Relaxed structures: HfSnS3Se

Films of HfSnS3Se with (110) faces were cut to different thicknesses. Each has the bulk's composition, and bare surfaces. Indices refer to the conventional cell of the ordered crystal (Imm2). The in-plane lattice was held at the bulk's, and all atoms relaxed.

HfSnS3Se (Imm2), relaxed in PBEsol:
{"group": "Imm2", "cell": {"a": 7.232, "b": 7.458, "c": 10.559}, "sites": [["Hf", "4c", 0.2492, 0, 0.8837], ["S", "4c", 0.2442, 0.5, 0.6241], ["S", "4d", 0, 0.2364, 0.8734], ["S", "4d", 0, 0.2631, 0.3736], ["Se", "4c", 0.2351, 0.5, 0.123], ["Sn", "4d", 0, 0.2488, 0.6221]]}

The (110) surface of HfSnS3Se (Imm2), 5.2 Å film, relaxed in HSE06:
12
Lattice="7.488 -0.0207 0 -0.1198 7.4871 0 0 0 15.7456" pbc="T T F"
Se 2.108 4.049 5.978
S 5.998 3.721 6.497
S 5.506 7.227 6.464
S 1.697 0.092 6.712
Sn 3.368 5.995 6.831
Hf 0.122 5.574 6.9
Hf 5.703 3.621 8.846
Sn 5.325 0.369 8.915
S 3.718 2.14 9.034
S 0.025 5.278 9.249
S 4.001 5.703 9.282
Se 7.254 1.655 9.768

The (110) surface of HfSnS3Se (Imm2), 5.2 Å film, relaxed in PBEsol:
12
Lattice="7.4041 -0.0107 0 -0.1087 7.4033 0 0 0 15.7456" pbc="T T F"
Se 2.046 3.948 6.014
S 5.487 7.177 6.448
S 5.914 3.706 6.483
S 1.682 0.118 6.749
Sn 3.354 5.894 6.83
Hf 0.128 5.53 6.917
Hf 5.625 3.588 8.828
Sn 5.304 0.357 8.916
S 3.654 2.117 8.997
S 0.014 5.24 9.262
S 3.942 5.611 9.298
Se 7.233 1.69 9.732

The (110) surface of HfSnS3Se (Imm2), 5.2 Å film, relaxed in r2SCAN:
12
Lattice="7.4842 -0.0134 0 -0.1125 7.4833 0 0 0 15.7456" pbc="T T F"
Se 2.101 4.036 5.991
S 6.003 3.723 6.495
S 5.522 7.236 6.458
S 1.691 0.101 6.718
Sn 3.372 5.993 6.823
Hf 0.127 5.574 6.904
Hf 5.701 3.625 8.842
Sn 5.325 0.374 8.922
S 3.71 2.147 9.028
S 0.033 5.271 9.251
S 3.998 5.692 9.287
Se 7.265 1.671 9.755

The (110) surface of HfSnS3Se (Imm2), 10.4 Å film, relaxed in HSE06:
24
Lattice="7.488 -0.0207 0 -0.1198 7.4871 0 0 0 20.945" pbc="T T F"
Se 2.072 4.09 6.043
S 1.599 0.121 6.488
S 5.48 7.296 6.525
S 5.888 3.747 6.61
Hf 0.014 5.598 6.782
Sn 3.317 6.104 6.836
Hf 5.593 3.71 9.019
Se 0.169 1.921 9.123
Sn 5.768 0.044 9.177
S -0.057 5.581 9.185
S 3.874 5.669 9.22
S 3.923 1.869 9.276
S 1.957 3.726 11.725
S 5.757 3.728 11.669
Se 5.775 -0.006 11.822
S 2.112 0.171 11.76
Sn 0.118 1.927 11.768
Hf 3.938 2.034 11.926
Sn 1.515 4.278 14.109
Hf 2.097 0.1 14.163
S 3.906 1.738 14.335
S 0.351 2.099 14.42
S -0.014 6.095 14.457
Se 3.512 5.549 14.902

The (110) surface of HfSnS3Se (Imm2), 10.4 Å film, relaxed in PBEsol:
24
Lattice="7.4041 -0.0107 0 -0.1087 7.4033 0 0 0 20.945" pbc="T T F"
Se 2.033 3.991 6.096
S 1.513 0.138 6.54
S 5.44 7.217 6.537
S 5.772 3.692 6.641
Hf 0.003 5.495 6.83
Sn 3.261 6.029 6.89
Se 0.206 1.926 9.106
Hf 5.503 3.666 9.051
Sn 5.735 0.035 9.185
S -0.014 5.473 9.219
S 3.843 1.853 9.282
S 3.806 5.593 9.281
S 2.135 0.137 11.726
S 1.957 3.719 11.664
S 5.698 3.732 11.663
Sn 0.135 1.875 11.76
Se 5.576 7.367 11.839
Hf 3.906 2.048 11.894
Hf 2.113 0.12 14.115
Sn 1.514 4.258 14.055
S 3.884 1.778 14.304
S 0.354 2.064 14.408
S -0.023 6.095 14.405
Se 3.536 5.514 14.849

The (110) surface of HfSnS3Se (Imm2), 10.4 Å film, relaxed in r2SCAN:
24
Lattice="7.4842 -0.0134 0 -0.1125 7.4833 0 0 0 20.945" pbc="T T F"
Se 2.064 4.066 6.068
S 1.587 0.124 6.475
S 5.489 7.297 6.509
S 5.885 3.743 6.613
Hf 0.016 5.588 6.786
Sn 3.314 6.098 6.832
Hf 5.587 3.713 9.023
Se 0.178 1.932 9.118
Sn 5.768 0.047 9.173
S -0.043 5.574 9.185
S 3.866 5.66 9.225
S 3.914 1.881 9.27
S 1.969 3.738 11.72
S 5.748 3.74 11.675
Se 5.761 -0.009 11.827
S 2.115 0.164 11.76
Sn 0.123 1.924 11.772
Hf 3.939 2.043 11.922
Sn 1.524 4.284 14.113
Hf 2.103 0.105 14.159
S 3.913 1.744 14.332
S 0.354 2.093 14.436
S -0.01 6.104 14.47
Se 3.539 5.561 14.877

The (110) surface of HfSnS3Se (Imm2), 15.6 Å film, relaxed in HSE06:
36
Lattice="7.488 -0.0207 0 -0.1198 7.4871 0 0 0 26.1444" pbc="T T F"
Se 2.083 4.117 6.029
S 1.589 0.145 6.468
S 5.493 7.316 6.512
S 5.896 3.762 6.578
Hf 0.014 5.609 6.766
Sn 3.318 6.143 6.81
Hf 5.571 3.719 8.99
Se 0.156 1.94 9.128
Sn 5.783 0.037 9.177
S 3.894 1.871 9.183
S -0.064 5.585 9.174
S 3.869 5.696 9.194
S 5.679 3.726 11.603
Se 5.747 0.049 11.822
Sn 0.1 1.986 11.787
Hf 3.816 2.024 11.773
S 1.942 3.783 11.803
S 2.048 0.185 11.856
S 3.835 1.995 14.289
S 0.235 2.054 14.341
Se 3.9 5.786 14.322
Hf 2.019 0.203 14.371
Sn 2.008 3.92 14.358
S 0.223 5.805 14.542
S 2.174 0.128 16.962
S 5.836 0.081 16.951
Se 2.055 3.864 17.017
S 5.895 4.015 16.97
Sn 3.912 5.75 16.967
Hf 0.228 5.913 17.154
Sn 5.382 0.626 19.334
Hf 5.872 3.936 19.378
S 0.189 5.587 19.566
S 4.118 5.923 19.633
S 3.869 2.455 19.676
Se 7.391 1.888 20.115

The (110) surface of HfSnS3Se (Imm2), 15.6 Å film, relaxed in PBEsol:
36
Lattice="7.4041 -0.0107 0 -0.1087 7.4033 0 0 0 26.1444" pbc="T T F"
Se 2.033 4.004 6.106
S 1.471 0.139 6.558
S 5.755 3.68 6.627
S 5.442 7.213 6.561
Hf -0.019 5.471 6.845
Sn 3.241 6.058 6.901
Hf 5.444 3.64 9.041
Se 0.176 1.929 9.145
Sn 5.746 -0.004 9.22
S 3.797 1.807 9.21
S -0.041 5.434 9.238
S 3.784 5.596 9.286
S 5.566 3.713 11.619
Sn 0.075 1.95 11.812
Hf 3.74 1.997 11.776
S 1.91 3.766 11.773
Se 5.647 0.01 11.871
S 2.027 0.135 11.87
S 3.845 1.977 14.274
Sn 2.004 3.905 14.332
Se 3.91 5.763 14.273
Hf 2.006 0.24 14.368
S 0.213 2.046 14.372
S 0.205 5.795 14.526
S 5.812 0.137 16.858
S 2.197 0.185 16.934
S 5.924 3.964 16.907
Sn 3.924 5.664 16.925
Se 2.026 3.805 17
Hf 0.277 5.918 17.103
Sn 5.343 0.674 19.243
Hf 5.886 3.942 19.3
S 0.241 5.606 19.517
S 3.834 2.533 19.586
S 4.109 5.862 19.584
Se -0.024 1.92 20.038

The (110) surface of HfSnS3Se (Imm2), 15.6 Å film, relaxed in r2SCAN:
36
Lattice="7.4842 -0.0134 0 -0.1125 7.4833 0 0 0 26.1444" pbc="T T F"
Se 2.069 4.088 6.056
S 1.571 0.142 6.453
S 5.497 7.313 6.496
S 5.887 3.754 6.581
Hf 0.011 5.594 6.77
Sn 3.311 6.132 6.808
Hf 5.56 3.718 8.996
Se 0.163 1.947 9.119
Sn 5.779 0.038 9.172
S 3.882 1.877 9.181
S -0.053 5.574 9.174
S 3.857 5.685 9.2
S 5.668 3.735 11.607
Se 5.737 0.044 11.826
Sn 0.101 1.982 11.788
Hf 3.815 2.027 11.775
S 1.949 3.79 11.791
S 2.054 0.177 11.855
S 3.844 1.992 14.289
Se 3.914 5.794 14.319
Hf 2.019 0.206 14.37
S 0.231 2.048 14.353
Sn 2.014 3.92 14.357
S 0.222 5.814 14.537
S 5.846 0.103 16.944
S 2.169 0.141 16.964
Se 2.049 3.859 17.025
S 5.905 4.014 16.97
Sn 3.921 5.752 16.973
Hf 0.238 5.923 17.148
Sn 5.391 0.643 19.337
Hf 5.886 3.95 19.374
S 0.206 5.595 19.563
S 4.127 5.924 19.648
S 3.873 2.475 19.691
Se 7.419 1.911 20.088
